Rb2NaAgTi2O6 (C2)

This crystal was built from RbNaTiO3 (C2/c) by replacing 50% of the Na by Ag in an ordered pattern.

How was it computed?
We optimised the atoms and lattice with plane-wave PBEsol in VASP, keeping the symmetry. We then ran the hybrid HSE03 (VASP) on the result. For comparison we relaxed it with local-orbital LDA+U (SIESTA; U = 2.5 eV on Ti 3d).

Computing times, on virtual CPUs of a shared AMD EPYC server
Method | k-points | One run
PBEsol (VASP) | 5×5×5 | not given
LDA+U (SIESTA) | 5×5×5 | 2.2 min on 4 CPUs
r2SCAN (VASP) | 5×5×5 | not given
HSE03 (VASP) | 3×3×3 | not given
One run is the wall time to compute the 12-atom cell from scratch, at fixed geometry with those k-points, plus any analysis of its bands, orbitals and charges, which differs between methods.

Where are the atoms?
The crystal is monoclinic (C2). Its primitive cell in fractional coordinates:
a, b, c = 6.269, 6.269, 5.533 Å; α, β, γ = 92.38°, 92.38°, 123.83°
O 0.2233 0.1981 0.5008
O 0.8019 0.7767 0.9992
O 0.2105 0.7895 0.75
O 0.7702 0.8061 0.5019
O 0.1939 0.2298 0.9981
O 0.7884 0.2116 0.25
Ag 0.5854 0.4146 0.25
Na 0.4245 0.5755 0.75
Ti 0.0514 0.9486 0.75
Ti 0.9475 0.0525 0.25
Rb 0.2671 0.7329 0.25
Rb 0.7359 0.2641 0.75

Rb has 4 O at 2.83 to 2.96 Å; Na has 5 O at 2.31 to 2.37 Å; Ti has 5 O at 1.76 to 1.99 Å.

What does the calculation predict?
Band gap (eV): PBEsol gives 2.33, HSE03 gives 3.78, LDA+U gives 2.60
Formation energy (eV/atom): PBEsol gives −2.267
Volume per atom (Å³): PBEsol gives 15.00, LDA+U gives 14.47
Bulk modulus (GPa): PBEsol gives 69
Harmonic-mean electron mass (m_e): PBEsol gives 0.909, LDA+U gives 0.856
Long-wavelength refractive index: PBEsol gives 2.00

In PBEsol the gap is nearly direct; the valence edge is mainly Ag d and O p; the conduction edge is mainly Ti d.

What is known of its stability?
At 0 K, PBEsol finds a vibration that is very soft or unstable.